Relaxed structures: CaNi2O5

Films of CaNi2O5 with (100) faces were cut to different thicknesses. Each has the bulk's composition, and bare surfaces. Indices refer to the conventional cell of the ordered crystal (Pmmn). The in-plane lattice was held at the bulk's, and all atoms relaxed.

CaNi2O5 (Pmmn), spin-polarized, relaxed in PBEsol (doubtful):
{"group": "Pmmn", "origin": 2, "cell": {"a": 3.577, "b": 10.483, "c": 5.406}, "sites": [["Ca", "2a", 0.25, 0.25, 0.069], ["Ni", "4e", 0.25, 0.6001, 0.5109], ["O", "2b", 0.25, 0.75, 0.6741], ["O", "4e", 0.25, 0.0681, 0.4001], ["O", "4e", 0.25, 0.681, 0.1867]]}

The (100) surface of CaNi2O5 (Pmmn), 3.6 Å film, spin-polarized, relaxed in r2SCAN:
16
Lattice="10.4027 0 0 0 5.4124 0 0 0 14.7883" pbc="T T F"
O 4.477 4.518 6.136
O 5.926 4.518 6.136
O 5.201 2.123 6.241
Ni 3.717 2.994 6.697
Ni 6.686 2.994 6.697
O 2.042 3.716 7.01
O 8.361 3.716 7.01
Ca 0 4.828 7.057
Ca 5.201 0.585 7.731
O 3.159 1.696 7.779
O 7.244 1.696 7.779
Ni 1.484 2.418 8.091
Ni 8.918 2.418 8.091
O 0 3.289 8.547
O 0.725 0.895 8.652
O 9.678 0.895 8.652

The (100) surface of CaNi2O5 (Pmmn), 3.6 Å film, spin-polarized, relaxed in PBEsol:
16
Lattice="10.483 0 0 0 5.4065 0 0 0 14.7883" pbc="T T F"
O 4.522 4.568 6.121
O 5.961 4.568 6.121
O 5.242 2.21 6.4
Ni 3.756 3.074 6.773
Ni 6.727 3.074 6.773
Ca 0 4.82 7.046
O 2.114 3.75 7.091
O 8.369 3.75 7.091
Ca 5.242 0.586 7.742
O 3.128 1.656 7.698
O 7.355 1.656 7.698
Ni 1.485 2.332 8.015
Ni 8.998 2.332 8.015
O 0 3.197 8.389
O 0.72 0.838 8.667
O 9.763 0.838 8.667

The (100) surface of CaNi2O5 (Pmmn), 5.4 Å film, spin-polarized, relaxed in r2SCAN:
24
Lattice="10.4027 0 0 0 5.4124 0 0 0 16.5766" pbc="T T F"
O 4.5 4.462 6.238
O 5.902 4.462 6.238
Ca 0 4.626 6.613
O 5.201 2.101 6.808
O 2.021 3.535 6.806
O 8.382 3.535 6.806
Ni 3.712 2.973 6.878
Ni 6.691 2.973 6.878
Ca 5.201 0.368 8.288
O 0.745 0.674 8.288
O 9.658 0.674 8.288
O 3.198 1.773 8.288
O 7.205 1.773 8.288
Ni 1.518 2.412 8.288
Ni 8.884 2.412 8.288
O 0 3.271 8.288
Ni 3.712 2.973 9.699
Ni 6.691 2.973 9.699
O 5.201 2.101 9.769
O 2.021 3.535 9.77
O 8.382 3.535 9.77
Ca 0 4.626 9.963
O 4.5 4.462 10.338
O 5.902 4.462 10.338

The (100) surface of CaNi2O5 (Pmmn), 5.4 Å film, spin-polarized, relaxed in PBEsol:
24
Lattice="10.483 0 0 0 5.4065 0 0 0 16.5766" pbc="T T F"
O 4.539 4.454 6.257
O 5.944 4.454 6.257
Ca 0 4.614 6.62
O 2.013 3.485 6.797
O 8.47 3.485 6.797
O 5.242 2.118 6.868
Ni 3.751 3.001 6.954
Ni 6.732 3.001 6.954
Ca 5.242 0.36 8.288
O 0.74 0.691 8.288
O 9.743 0.691 8.288
O 3.199 1.757 8.288
O 7.284 1.757 8.288
Ni 1.52 2.42 8.288
Ni 8.963 2.42 8.288
O 0 3.289 8.288
Ni 3.751 3.001 9.623
Ni 6.732 3.001 9.623
O 5.242 2.118 9.709
O 2.013 3.485 9.78
O 8.47 3.485 9.78
Ca 0 4.614 9.956
O 4.539 4.454 10.32
O 5.944 4.454 10.32

The (100) surface of CaNi2O5 (Pmmn), 7.2 Å film, spin-polarized, relaxed in r2SCAN:
32
Lattice="10.4027 0 0 0 5.4124 0 0 0 18.3649" pbc="T T F"
O 4.492 4.655 6.145
O 5.911 4.655 6.145
O 5.201 2.271 6.452
Ni 3.692 3.134 6.664
Ni 6.711 3.134 6.664
O 2.043 3.845 6.932
O 8.359 3.845 6.932
Ca 0 5.001 6.95
O 2.982 1.712 7.479
O 7.421 1.712 7.479
Ni 1.443 2.486 7.925
Ni 8.96 2.486 7.925
Ca 5.201 0.636 7.956
O 0 3.441 8.472
O 0.743 0.957 8.683
O 9.66 0.957 8.683
O 4.459 4.455 9.682
O 5.944 4.455 9.682
O 5.201 1.972 9.893
Ni 3.759 2.927 10.44
Ni 6.644 2.927 10.44
Ca 0 4.777 10.409
O 2.219 3.701 10.886
O 8.184 3.701 10.886
Ca 5.201 0.412 11.415
O 3.158 1.567 11.433
O 7.245 1.567 11.433
Ni 1.509 2.278 11.701
Ni 8.893 2.278 11.701
O 0 3.141 11.913
O 0.71 0.758 12.22
O 9.693 0.758 12.22

The (100) surface of CaNi2O5 (Pmmn), 7.2 Å film, spin-polarized, relaxed in PBEsol:
32
Lattice="10.483 0 0 0 5.4065 0 0 0 18.3649" pbc="T T F"
O 4.532 4.676 6.203
O 5.951 4.676 6.203
O 5.242 2.301 6.514
Ni 3.727 3.157 6.706
Ni 6.756 3.157 6.706
O 2.054 3.825 6.93
O 8.429 3.825 6.93
Ca 0 4.932 6.917
O 3.005 1.709 7.472
O 7.478 1.709 7.472
Ni 1.445 2.443 7.9
Ni 9.038 2.443 7.9
Ca 5.242 0.665 7.992
O 0 3.389 8.441
O 0.741 0.914 8.625
O 9.742 0.914 8.625
O 4.501 4.493 9.74
O 5.982 4.493 9.74
O 5.242 2.017 9.924
Ca 0 4.742 10.373
Ni 3.797 2.963 10.465
Ni 6.686 2.963 10.465
O 2.237 3.698 10.893
O 8.246 3.698 10.893
Ca 5.242 0.475 11.448
O 3.188 1.582 11.434
O 7.295 1.582 11.434
Ni 1.515 2.249 11.659
Ni 8.969 2.249 11.659
O 0 3.105 11.851
O 0.709 0.73 12.161
O 9.774 0.73 12.161

The (100) surface of CaNi2O5 (Pmmn), 8.9 Å film, spin-polarized, relaxed in r2SCAN:
40
Lattice="10.4027 0 0 0 5.4124 0 0 0 20.1533" pbc="T T F"
O 4.504 4.517 6.088
O 5.899 4.517 6.088
O 5.201 2.145 6.718
Ca 0 4.866 6.722
Ni 3.756 3.074 6.865
Ni 6.646 3.074 6.865
O 2.1 3.784 6.945
O 8.303 3.784 6.945
Ca 5.201 0.319 8.199
O 3.267 1.909 8.238
O 7.136 1.909 8.238
Ni 1.545 2.535 8.219
Ni 8.858 2.535 8.219
O 0 3.387 8.244
O 0.746 0.822 8.42
O 9.657 0.822 8.42
O 5.201 1.591 10.077
Ni 3.616 2.473 10.077
Ni 6.787 2.473 10.077
O 1.913 3.112 10.077
O 8.489 3.112 10.077
O 4.463 4.247 10.077
O 5.94 4.247 10.077
Ca 0 4.74 10.077
O 0.746 0.822 11.734
O 9.657 0.822 11.734
O 3.267 1.909 11.915
O 7.136 1.909 11.915
Ni 1.545 2.535 11.935
Ni 8.858 2.535 11.935
O 0 3.387 11.909
Ca 5.201 0.319 11.955
O 2.1 3.784 13.208
O 8.303 3.784 13.208
Ni 3.756 3.074 13.288
Ni 6.646 3.074 13.288
O 5.201 2.145 13.435
Ca 0 4.866 13.431
O 4.504 4.517 14.065
O 5.899 4.517 14.065

The (100) surface of CaNi2O5 (Pmmn), 8.9 Å film, spin-polarized, relaxed in PBEsol (doubtful):
40
Lattice="10.483 0 0 0 5.4065 0 0 0 20.1533" pbc="T T F"
O 4.54 4.542 6.132
O 5.943 4.542 6.132
O 5.242 2.153 6.699
Ca 0 4.839 6.767
Ni 3.813 3.122 6.944
Ni 6.67 3.122 6.944
O 2.142 3.806 7.093
O 8.341 3.806 7.093
Ca 5.242 0.379 8.162
O 3.301 1.914 8.249
O 7.182 1.914 8.249
Ni 1.558 2.507 8.21
Ni 8.925 2.507 8.21
O 0 3.355 8.257
O 0.742 0.816 8.427
O 9.741 0.816 8.427
O 5.242 1.607 10.077
Ni 3.636 2.462 10.077
Ni 6.847 2.462 10.077
O 1.887 2.952 10.077
O 8.596 2.952 10.077
O 4.524 4.22 10.077
O 5.96 4.22 10.077
Ca 0 4.71 10.077
O 0.742 0.816 11.727
O 9.741 0.816 11.727
O 3.301 1.914 11.904
O 7.182 1.914 11.904
Ni 1.558 2.507 11.943
Ni 8.925 2.507 11.943
O 0 3.355 11.897
Ca 5.242 0.379 11.991
O 2.142 3.806 13.06
O 8.341 3.806 13.06
Ni 3.813 3.122 13.209
Ni 6.67 3.122 13.209
Ca 0 4.839 13.387
O 5.242 2.153 13.455
O 4.54 4.542 14.022
O 5.943 4.542 14.022
